Relaxed structures: HfVSi

In HfVSi, every Hf atom was replaced by Ti or Ta. Each began in the structure of HfVSi, and the atoms and the lattice relaxed within its symmetry.

HfVSi (P4/nmm), relaxed in r2SCAN (VASP):
{"group": "P4/nmm", "origin": 2, "cell": {"a": 3.645, "c": 7.144}, "sites": [["Hf", "2c", 0.25, 0.25, 0.6393], ["Si", "2c", 0.25, 0.25, 0.2471], ["V", "2a", 0.25, 0.75, 0]]}

HfVSi (P4/nmm), relaxed in PBEsol (GPAW):
{"group": "P4/nmm", "origin": 2, "cell": {"a": 3.633, "c": 7.116}, "sites": [["Hf", "2c", 0.25, 0.25, 0.6394], ["Si", "2c", 0.25, 0.25, 0.2476], ["V", "2a", 0.25, 0.75, 0]]}

HfVSi (P4/nmm), relaxed in LAK (VASP):
{"group": "P4/nmm", "origin": 2, "cell": {"a": 3.683, "c": 7.188}, "sites": [["Hf", "2c", 0.25, 0.25, 0.6399], ["Si", "2c", 0.25, 0.25, 0.2464], ["V", "2a", 0.25, 0.75, 0]]}

HfVSi (P4/nmm), relaxed in MS-B86bl (VASP):
{"group": "P4/nmm", "origin": 2, "cell": {"a": 3.648, "c": 7.148}, "sites": [["Hf", "2c", 0.25, 0.25, 0.6392], ["Si", "2c", 0.25, 0.25, 0.2481], ["V", "2a", 0.25, 0.75, 0]]}

HfVSi (P4/nmm), relaxed in LDA (SIESTA):
{"group": "P4/nmm", "origin": 2, "cell": {"a": 3.592, "c": 7.049}, "sites": [["Hf", "2c", 0.25, 0.25, 0.6395], ["Si", "2c", 0.25, 0.25, 0.2492], ["V", "2a", 0.25, 0.75, 0]]}

TiVSi (P4/nmm), relaxed in PBEsol (GPAW):
{"group": "P4/nmm", "origin": 2, "cell": {"a": 3.508, "c": 6.905}, "sites": [["Si", "2c", 0.25, 0.25, 0.2632], ["Ti", "2c", 0.25, 0.25, 0.6385], ["V", "2a", 0.25, 0.75, 0]]}

TiVSi (P4/nmm), relaxed in LAK (VASP):
{"group": "P4/nmm", "origin": 2, "cell": {"a": 3.567, "c": 6.969}, "sites": [["Si", "2c", 0.25, 0.25, 0.2609], ["Ti", "2c", 0.25, 0.25, 0.6389], ["V", "2a", 0.25, 0.75, 0]]}

TiVSi (P4/nmm), relaxed in MS-B86bl (VASP):
{"group": "P4/nmm", "origin": 2, "cell": {"a": 3.54, "c": 6.948}, "sites": [["Si", "2c", 0.25, 0.25, 0.2619], ["Ti", "2c", 0.25, 0.25, 0.6385], ["V", "2a", 0.25, 0.75, 0]]}

TaVSi (P4/nmm), relaxed in r2SCAN (VASP):
{"group": "P4/nmm", "origin": 2, "cell": {"a": 3.536, "c": 6.975}, "sites": [["Si", "2c", 0.25, 0.25, 0.2568], ["Ta", "2c", 0.25, 0.25, 0.6375], ["V", "2a", 0.25, 0.75, 0]]}

TaVSi (P4/nmm), relaxed in PBEsol (GPAW):
{"group": "P4/nmm", "origin": 2, "cell": {"a": 3.527, "c": 6.946}, "sites": [["Si", "2c", 0.25, 0.25, 0.257], ["Ta", "2c", 0.25, 0.25, 0.6379], ["V", "2a", 0.25, 0.75, 0]]}

TaVSi (P4/nmm), relaxed in LAK (VASP):
{"group": "P4/nmm", "origin": 2, "cell": {"a": 3.572, "c": 7.015}, "sites": [["Si", "2c", 0.25, 0.25, 0.2559], ["Ta", "2c", 0.25, 0.25, 0.6377], ["V", "2a", 0.25, 0.75, 0]]}

TaVSi (P4/nmm), relaxed in MS-B86bl (VASP):
{"group": "P4/nmm", "origin": 2, "cell": {"a": 3.534, "c": 6.978}, "sites": [["Si", "2c", 0.25, 0.25, 0.2575], ["Ta", "2c", 0.25, 0.25, 0.637], ["V", "2a", 0.25, 0.75, 0]]}

TaVSi (P4/nmm), relaxed in LDA (SIESTA):
{"group": "P4/nmm", "origin": 2, "cell": {"a": 3.491, "c": 6.889}, "sites": [["Si", "2c", 0.25, 0.25, 0.2581], ["Ta", "2c", 0.25, 0.25, 0.6383], ["V", "2a", 0.25, 0.75, 0]]}

TiVSi (P4/nmm), held on the lattice of HfVSi, relaxed in r2SCAN (VASP):
{"group": "P4/nmm", "origin": 2, "cell": {"a": 3.645, "c": 7.144}, "sites": [["Si", "2c", 0.25, 0.25, 0.2585], ["Ti", "2c", 0.25, 0.25, 0.6398], ["V", "2a", 0.25, 0.75, 0]]}

TiVSi (P4/nmm), held on the lattice of HfVSi, relaxed in PBEsol (GPAW):
{"group": "P4/nmm", "origin": 2, "cell": {"a": 3.633, "c": 7.116}, "sites": [["Si", "2c", 0.25, 0.25, 0.2597], ["Ti", "2c", 0.25, 0.25, 0.6402], ["V", "2a", 0.25, 0.75, 0]]}

TiVSi (P4/nmm), held on the lattice of HfVSi, relaxed in LAK (VASP):
{"group": "P4/nmm", "origin": 2, "cell": {"a": 3.683, "c": 7.188}, "sites": [["Si", "2c", 0.25, 0.25, 0.2572], ["Ti", "2c", 0.25, 0.25, 0.639], ["V", "2a", 0.25, 0.75, 0]]}

TiVSi (P4/nmm), held on the lattice of HfVSi, relaxed in MS-B86bl (VASP):
{"group": "P4/nmm", "origin": 2, "cell": {"a": 3.648, "c": 7.148}, "sites": [["Si", "2c", 0.25, 0.25, 0.2587], ["Ti", "2c", 0.25, 0.25, 0.6388], ["V", "2a", 0.25, 0.75, 0]]}

TiVSi (P4/nmm), held on the lattice of HfVSi, relaxed in LDA (SIESTA):
{"group": "P4/nmm", "origin": 2, "cell": {"a": 3.592, "c": 7.049}, "sites": [["Si", "2c", 0.25, 0.25, 0.2607], ["Ti", "2c", 0.25, 0.25, 0.6403], ["V", "2a", 0.25, 0.75, 0]]}
